Ta2TiVGe4 (P2/m)

This crystal was derived from Ta2TiVC4 (P2/m; itself made from VTaC2 by substitution) by replacing C by Ge.

GPAW relaxed the cell in PBEsol, with GPAW's PBE PAW data sets, plane waves to 550 eV, Gaussian smearing of 0.1 eV. A copy was also relaxed with the machine-learned potential PET-OMat-S.

Computing times, on virtual CPUs of a shared server
Method | k-points | One run
PBEsol (GPAW) | 6×10×6 | 4.8 min on 8 CPUs
PET-OMat-S | n/a | under 1 s on 1 CPU
One run is the wall time to compute the 8-atom cell from scratch, at fixed geometry with those k-points, plus any analysis of its bands, orbitals and charges, which differs between methods.

A machine-learned potential finds that this structure, once disturbed, distorts and gains at least 175 meV per atom. The density of states is a broadened average over interpolated bands, and can be 20% or more from the value at the Fermi level itself. The spins were started parallel, and another order may lie lower.

{"space_group": "P2/m (No. 10)", "abc_angstrom": [6.275, 3.624, 6.288], "angles": [90, 109.45, 90], "sites": [["Ge", "2m", 0.7419, 0, 0.237], ["Ge", "2n", 0.2499, 0.5, 0.2399], ["Ti", "1a", 0, 0, 0], ["V", "1e", 0.5, 0.5, 0], ["Ta", "1g", 0.5, 0, 0.5], ["Ta", "1f", 0, 0.5, 0.5]]}

Property | Method and value
Formation energy (eV/atom) | PBEsol gives −0.103, PET-OMat-S gives −0.059
Spin moment per atom (μB) | PBEsol gives 0.08
Volume per atom (Å³) | PBEsol gives 16.85, PET-OMat-S gives 17.41
Bulk modulus (GPa) | PET-OMat-S gives 142
Density of states at E_F (states/eV per atom) | PBEsol gives 0.70

It has no band gap in PBEsol, and the states at the Fermi level are mainly V d and Ta d. Local-orbital PBE in the program CP2K has no result, as it didn't converge within the allowed steps.

At 0 K, PET-OMat-S finds it unstable, with imaginary vibration at the zone centre (down to 36i cm⁻¹).